Relaxed structures: RbCuC2

In RbCuC2, every Cu atom was replaced by Ag or Au. Each began in the structure of RbCuC2, and the atoms and the lattice relaxed within its symmetry.

RbCuC2 (P42/mmc), relaxed in HSE06 (VASP):
{"group": "P4_2/mmc", "cell": {"a": 4.943, "c": 8.509}, "sites": [["C", "4k", 0.1256, 0.5, 0.5], ["Cu", "2b", 0.5, 0.5, 0], ["Rb", "2e", 0, 0, 0.25]]}

RbCuC2 (P42/mmc), relaxed in PBEsol (VASP):
{"group": "P4_2/mmc", "cell": {"a": 4.889, "c": 8.216}, "sites": [["C", "4k", 0.1283, 0.5, 0.5], ["Cu", "2b", 0.5, 0.5, 0], ["Rb", "2e", 0, 0, 0.25]]}

RbCuC2 (P42/mmc), relaxed in PBEsol+D3 (GPAW):
{"group": "P4_2/mmc", "cell": {"a": 4.904, "c": 7.942}, "sites": [["C", "4k", 0.1278, 0.5, 0.5], ["Cu", "2b", 0.5, 0.5, 0], ["Rb", "2e", 0, 0, 0.25]]}

RbCuC2 (P42/mmc), relaxed in r2SCAN+rVV10 (VASP):
{"group": "P4_2/mmc", "cell": {"a": 4.896, "c": 8.067}, "sites": [["C", "4k", 0.1274, 0.5, 0.5], ["Cu", "2b", 0.5, 0.5, 0], ["Rb", "2e", 0, 0, 0.25]]}

RbCuC2 (P42/mmc), relaxed in LDA (SIESTA) (doubtful: it relaxed to a cell whose proportions differ from the given one's by over 8%):
{"group": "P4_2/mmc", "cell": {"a": 4.876, "c": 7.418}, "sites": [["C", "4k", 0.1304, 0.5, 0.5], ["Cu", "2b", 0.5, 0.5, 0], ["Rb", "2e", 0, 0, 0.25]]}

RbAgC2 (P42/mmc), relaxed in PBEsol (VASP):
{"group": "P4_2/mmc", "cell": {"a": 5.219, "c": 7.801}, "sites": [["Ag", "2b", 0.5, 0.5, 0], ["C", "4k", 0.1195, 0.5, 0.5], ["Rb", "2e", 0, 0, 0.25]]}

RbAgC2 (P42/mmc), relaxed in PBEsol+D3 (GPAW):
{"group": "P4_2/mmc", "cell": {"a": 5.221, "c": 7.527}, "sites": [["Ag", "2b", 0.5, 0.5, 0], ["C", "4k", 0.1194, 0.5, 0.5], ["Rb", "2e", 0, 0, 0.25]]}

RbAgC2 (P42/mmc), relaxed in r2SCAN+rVV10 (VASP) (doubtful: it relaxed to a cell whose proportions differ from the given one's by over 8%):
{"group": "P4_2/mmc", "cell": {"a": 5.247, "c": 7.461}, "sites": [["Ag", "2b", 0.5, 0.5, 0], ["C", "4k", 0.1183, 0.5, 0.5], ["Rb", "2e", 0, 0, 0.25]]}
